Relaxed structures: In4Ga2P3As3

One point defect at a time was put into In4Ga2P3As3: In-on-Ga antisite (next to 1 As and 3 P); Ga-on-In antisite (site 1 of 4); In vacancy (site 3 of 4). The perfect cell has 24 atoms. Its lattice was held, and the atoms relaxed.

A neutral In-on-Ga antisite (next to 1 As and 3 P) in In4Ga2P3As3 (Pm), 24-atom cell, relaxed in r2SCAN (VASP):
24
Lattice="0 -8.2731 0 -7.1784 -4.1366 0.0182 0.0257 -4.1366 -10.1648" pbc="T T T"
As -3.557 -10.341 -10.151
In -4.767 -12.436 -9.27
In -4.767 -8.247 -9.27
In -1.141 -10.341 -9.239
In -1.175 -6.205 -9.232
As -4.866 -12.42 -6.659
P -1.07 -10.341 -6.701
As -4.866 -8.263 -6.659
P -1.077 -6.205 -6.662
Ga -5.987 -10.341 -5.86
In -2.345 -8.289 -5.875
Ga -6.013 -6.205 -5.874
In -2.345 -4.121 -5.875
P -5.875 -10.341 -3.474
P -5.98 -6.205 -3.52
P -2.444 -8.365 -3.346
P -2.444 -4.044 -3.346
In -7.164 -12.409 -2.638
Ga -3.594 -10.341 -2.622
In -7.164 -8.273 -2.638
In -3.602 -6.205 -2.599
As -3.582 -10.341 -0.142
As -0.004 -8.281 -0.054
As -0.004 -4.129 -0.054

A neutral In-on-Ga antisite (next to 1 As and 3 P) in In4Ga2P3As3 (Pm), 24-atom cell, relaxed in PBEsol (VASP):
24
Lattice="0 -8.2453 0 -7.149 -4.1227 0.0143 0.0202 -4.1227 -10.1283" pbc="T T T"
As -3.544 -10.307 -10.118
In -4.75 -12.395 -9.238
In -1.136 -10.307 -9.203
In -4.75 -8.219 -9.238
In -1.176 -6.184 -9.192
P -1.069 -10.307 -6.676
As -4.85 -12.377 -6.636
As -4.85 -8.236 -6.636
P -1.079 -6.184 -6.637
In -2.338 -8.262 -5.856
Ga -5.991 -6.184 -5.854
In -2.338 -4.106 -5.856
Ga -5.97 -10.307 -5.842
P -5.856 -10.307 -3.464
P -5.957 -6.184 -3.507
P -2.437 -8.337 -3.336
P -2.437 -4.031 -3.336
In -7.138 -12.367 -2.636
Ga -3.584 -10.307 -2.62
In -7.138 -8.246 -2.636
In -3.587 -6.184 -2.594
As -3.564 -10.307 -0.146
As -0.003 -8.255 -0.056
As -0.003 -4.113 -0.056

A neutral Ga-on-In antisite (site 1 of 4) in In4Ga2P3As3 (Pm), 24-atom cell, relaxed in r2SCAN (VASP):
24
Lattice="0 -8.2731 0 -7.1784 -4.1366 0.0182 0.0257 -4.1366 -10.1648" pbc="T T T"
As -0.035 -8.184 -10.148
As -0.035 -4.226 -10.148
In -4.757 -12.413 -9.306
In -4.757 -8.27 -9.306
In -1.172 -10.341 -9.233
Ga -1.163 -6.205 -9.248
P -1.083 -6.205 -6.811
As -4.859 -12.408 -6.677
P -1.074 -10.341 -6.662
As -4.859 -8.275 -6.677
Ga -6.008 -10.341 -5.879
In -2.341 -8.256 -5.877
Ga -5.986 -6.205 -5.858
In -2.341 -4.153 -5.877
P -5.892 -10.341 -3.452
P -5.879 -6.205 -3.469
P -2.484 -8.264 -3.324
P -2.484 -4.145 -3.324
Ga -3.584 -10.341 -2.609
In 0.005 -8.286 -2.612
Ga -3.602 -6.205 -2.62
In 0.005 -4.124 -2.612
As -3.582 -6.205 -0.143
As -3.479 -2.068 -0.088

A neutral Ga-on-In antisite (site 1 of 4) in In4Ga2P3As3 (Pm), 24-atom cell, relaxed in PBEsol (VASP):
24
Lattice="0 -8.2453 0 -7.149 -4.1227 0.0143 0.0202 -4.1227 -10.1283" pbc="T T T"
As -0.038 -8.156 -10.112
As -0.038 -4.212 -10.112
In -4.739 -12.372 -9.275
In -4.739 -8.241 -9.275
In -1.168 -10.307 -9.197
Ga -1.166 -6.184 -9.209
P -1.082 -6.184 -6.785
As -4.843 -12.367 -6.654
As -4.843 -8.247 -6.654
P -1.076 -10.307 -6.638
Ga -5.989 -10.307 -5.857
In -2.334 -8.228 -5.857
In -2.334 -4.14 -5.857
Ga -5.969 -6.184 -5.84
P -5.859 -6.184 -3.459
P -5.873 -10.307 -3.44
P -2.476 -8.237 -3.314
P -2.476 -4.131 -3.314
Ga -3.574 -10.307 -2.608
In 0.002 -8.258 -2.605
Ga -3.588 -6.184 -2.619
In 0.002 -4.11 -2.605
As -3.563 -6.184 -0.146
As -3.463 -2.061 -0.093

A neutral In vacancy (site 3 of 4) in In4Ga2P3As3 (Pm), 24-atom cell, relaxed in r2SCAN (VASP):
23
Lattice="0 -8.2731 0 -7.1784 -4.1366 0.0182 0.0257 -4.1366 -10.1648" pbc="T T T"
As -6.722 -8.273 -10.023
In -4.694 -12.41 -9.369
In -1.176 -10.413 -9.283
In -1.176 -6.134 -9.283
As -4.928 -8.273 -6.804
As -4.884 -12.41 -6.721
P -1.112 -10.332 -6.687
P -1.112 -6.215 -6.687
Ga -6.013 -10.331 -5.91
In -2.428 -8.273 -5.874
Ga -6.013 -6.215 -5.91
In -2.38 -4.137 -5.859
P -5.866 -10.338 -3.49
P -5.866 -6.208 -3.49
P -2.476 -8.273 -3.255
P -2.497 -4.137 -3.311
Ga -3.611 -10.35 -2.561
In -7.165 -8.273 -2.645
Ga -3.611 -6.196 -2.561
In -7.114 -12.41 -2.531
As -3.704 -5.979 -0.069
As -3.704 -2.294 -0.069
As -0.005 -4.137 -0.044

A neutral In vacancy (site 3 of 4) in In4Ga2P3As3 (Pm), 24-atom cell, relaxed in PBEsol (VASP):
23
Lattice="0 -8.2453 0 -7.149 -4.1227 0.0143 0.0202 -4.1227 -10.1283" pbc="T T T"
As -6.566 -8.245 -9.958
In -4.652 -12.368 -9.358
In -1.177 -10.406 -9.257
In -1.177 -6.085 -9.257
As -4.92 -8.245 -6.856
As -4.873 -12.368 -6.712
P -1.119 -10.294 -6.667
P -1.119 -6.197 -6.667
Ga -5.992 -10.288 -5.905
Ga -5.992 -6.203 -5.905
In -2.445 -8.245 -5.849
In -2.379 -4.123 -5.839
P -5.844 -10.305 -3.485
P -5.844 -6.186 -3.485
P -2.493 -4.123 -3.296
P -2.468 -8.245 -3.224
In -7.138 -8.245 -2.646
In -7.082 -12.368 -2.507
Ga -3.604 -10.317 -2.539
Ga -3.604 -6.173 -2.539
As -3.73 -5.89 -0.043
As -0.005 -4.123 -0.042
As -3.73 -2.355 -0.043
